V2MnCo3Ga2 (Pn-3m)

The starting structure is Materials Project mp-1188235.

Method
VASP relaxed the atoms and the lattice in PBE, with PBE PAW potentials (V_pv, Mn_pv, Co, Ga_d), a 520 eV cutoff, Gaussian smearing of 0.1 eV and 5×5×5 k-points along the computed cell's own vectors. The spins are collinear and spin–orbit coupling is left out, so no moment has an orbital part. An atom's moment is the part within a sphere round it, so the atoms' moments needn't add up to the cell's. In a test, such moments on V to Ni lay typically 0.2 to 0.4 μB from measured ordered moments. In a test, a search of spin orders like the one below ended with antiparallel spins for three in four known antiferromagnets, and with parallel ones for seven in eight ferromagnets.

Computing times, on virtual CPUs of a shared Intel Xeon server
Method | k-points | Work | Runs | Total CPU time
PBE (VASP) | 5×5×5 | 1 cell of 16 atoms, relaxed | 4 | 92 min
A total includes any relaxation, mostly from another method's geometry, and further runs for band edges, spin states, other properties or references, whose cells and meshes can differ.

The PBE formation energy is against the pure elements, each relaxed by the same method, and has no fitted corrections. In a test on known compounds, such values lay typically 0.05 eV per atom from measured enthalpies, and over 0.18 in one case of ten. It doesn't show whether the crystal is stable against other compounds.

Structure
The crystal is cubic, Pn-3m (No. 224, origin choice 1), with a = 5.756 Å. These and the sites are of the conventional cell, and the computed one has 16 atoms.

Element | Site | Position | Spin moment in PBE (μB)
V | 4b | 1/4, 1/4, 1/4 | 0.22
Mn | 2a | 0, 0, 0 | −0.59
Co | 6d | 0, 0, 1/2 | 0.74
Ga | 4c | 1/4, 1/4, 3/4 | −0.01

Results
Property | Method and value
Net spin moment of the 16-atom cell | PBE gives 4.00 μB
Formation energy | PBE gives −0.292 eV/atom
Volume | PBE gives 11.92 Å³ per atom

In PBE the state given has antiparallel spins that don't cancel, and no gap or one of under 0.1 eV. Its spins started with sizes of 2.5 μB on V, 4 μB on Mn and 2.5 μB on Co. The crystal was first relaxed from a start with parallel spins, and two other patterns of signs were then tried at that geometry. The first state is the one given. The nearest other had no atom with a moment of 0.1 μB or more, with a net moment of 0.00 μB for this cell, and lay 35 meV per atom of Co or Mn above it. An order that wasn't tried may lie lower. The relaxation kept the symmetry of the atoms and their starting spins. Any distortions of under 0.02 Å were then averaged out.